Relaxed structures: CIN

In CIN, every I atom was replaced by Cl, Br or At. Each began in the structure of CIN, and the atoms and the lattice relaxed within its symmetry.

CIN (R3m), relaxed in r2SCAN+D3(BJ)+SOC (our DFT code):
{"group": "R3m", "cell": {"a": 6.724, "c": 5.899}, "sites": [["C", "3a", 0, 0, 0.0003], ["I", "3a", 0, 0, 0.3409], ["N", "3a", 0, 0, 0.804]]}

CClN (R3m), relaxed in rVV10 (our DFT code):
{"group": "R3m", "cell": {"a": 5.952, "c": 5.605}, "sites": [["C", "3a", 0, 0, 0.0209], ["Cl", "3a", 0, 0, 0.3115], ["N", "3a", 0, 0, 0.8126]]}

CClN (R3m), relaxed in r2SCAN+D3(BJ) (our DFT code):
{"group": "R3m", "cell": {"a": 5.998, "c": 5.632}, "sites": [["C", "3a", 0, 0, 0.0215], ["Cl", "3a", 0, 0, 0.3077], ["N", "3a", 0, 0, 0.8159]]}

CClN (R3m), relaxed in r2SCAN+D3(BJ)+SOC (our DFT code):
{"group": "R3m", "cell": {"a": 5.998, "c": 5.632}, "sites": [["C", "3a", 0, 0, 0.0215], ["Cl", "3a", 0, 0, 0.3077], ["N", "3a", 0, 0, 0.8159]]}

CClN (R3m), relaxed in LDA (CP2K):
{"group": "R3m", "cell": {"a": 5.765, "c": 5.442}, "sites": [["C", "3a", 0, 0, 0.0212], ["Cl", "3a", 0, 0, 0.3168], ["N", "3a", 0, 0, 0.8071]]}

CBrN (R3m), relaxed in rVV10 (our DFT code):
{"group": "R3m", "cell": {"a": 6.224, "c": 5.688}, "sites": [["Br", "3a", 0, 0, 0.3286], ["C", "3a", 0, 0, 0.0108], ["N", "3a", 0, 0, 0.8057]]}

CBrN (R3m), relaxed in r2SCAN+D3(BJ) (our DFT code):
{"group": "R3m", "cell": {"a": 6.284, "c": 5.717}, "sites": [["Br", "3a", 0, 0, 0.3234], ["C", "3a", 0, 0, 0.0121], ["N", "3a", 0, 0, 0.8096]]}

CBrN (R3m), relaxed in LDA (GPAW):
{"group": "R3m", "cell": {"a": 5.985, "c": 5.515}, "sites": [["Br", "3a", 0, 0, 0.3348], ["C", "3a", 0, 0, 0.0104], ["N", "3a", 0, 0, 0.7999]]}

CBrN (R3m), relaxed in r2SCAN+D3(BJ)+SOC (our DFT code):
{"group": "R3m", "cell": {"a": 6.283, "c": 5.719}, "sites": [["Br", "3a", 0, 0, 0.3234], ["C", "3a", 0, 0, 0.0121], ["N", "3a", 0, 0, 0.8097]]}

CAtN (R3m), relaxed in rVV10 (our DFT code):
{"group": "R3m", "cell": {"a": 6.805, "c": 5.91}, "sites": [["At", "3a", 0, 0, 0.3618], ["C", "3a", 0, 0, 0.9904], ["N", "3a", 0, 0, 0.7929]]}

CAtN (R3m), relaxed in r2SCAN+D3(BJ) (our DFT code):
{"group": "R3m", "cell": {"a": 6.922, "c": 5.878}, "sites": [["At", "3a", 0, 0, 0.3588], ["C", "3a", 0, 0, 0.9916], ["N", "3a", 0, 0, 0.7947]]}

CAtN (R3m), relaxed in r2SCAN+D3(BJ)+SOC (our DFT code):
{"group": "R3m", "cell": {"a": 6.883, "c": 5.944}, "sites": [["At", "3a", 0, 0, 0.3622], ["C", "3a", 0, 0, 0.9889], ["N", "3a", 0, 0, 0.794]]}

CAtN (R3m), relaxed in LDA (CP2K):
{"group": "R3m", "cell": {"a": 6.733, "c": 5.821}, "sites": [["At", "3a", 0, 0, 0.3628], ["C", "3a", 0, 0, 0.9912], ["N", "3a", 0, 0, 0.7911]]}

CAtN (R3m), held on the lattice of CIN, relaxed in HSE06+D3 (VASP):
{"group": "R3m", "cell": {"a": 7.071, "c": 5.861}, "sites": [["At", "3a", 0, 0, 0.3586], ["C", "3a", 0, 0, 0.992], ["N", "3a", 0, 0, 0.7945]]}

CAtN (R3m), held on the lattice of CIN, relaxed in rVV10 (our DFT code):
{"group": "R3m", "cell": {"a": 6.624, "c": 5.879}, "sites": [["At", "3a", 0, 0, 0.3629], ["C", "3a", 0, 0, 0.9903], ["N", "3a", 0, 0, 0.7919]]}

CAtN (R3m), held on the lattice of CIN, relaxed in r2SCAN+D3(BJ) (our DFT code):
{"group": "R3m", "cell": {"a": 6.726, "c": 5.893}, "sites": [["At", "3a", 0, 0, 0.3577], ["C", "3a", 0, 0, 0.992], ["N", "3a", 0, 0, 0.7955]]}

CAtN (R3m), held on the lattice of CIN, relaxed in r2SCAN+D3(BJ)+SOC (our DFT code):
{"group": "R3m", "cell": {"a": 6.725, "c": 5.899}, "sites": [["At", "3a", 0, 0, 0.3641], ["C", "3a", 0, 0, 0.9886], ["N", "3a", 0, 0, 0.7924]]}

CAtN (R3m), held on the lattice of CIN, relaxed in LDA (CP2K):
{"group": "R3m", "cell": {"a": 6.541, "c": 5.74}, "sites": [["At", "3a", 0, 0, 0.3658], ["C", "3a", 0, 0, 0.9909], ["N", "3a", 0, 0, 0.7883]]}
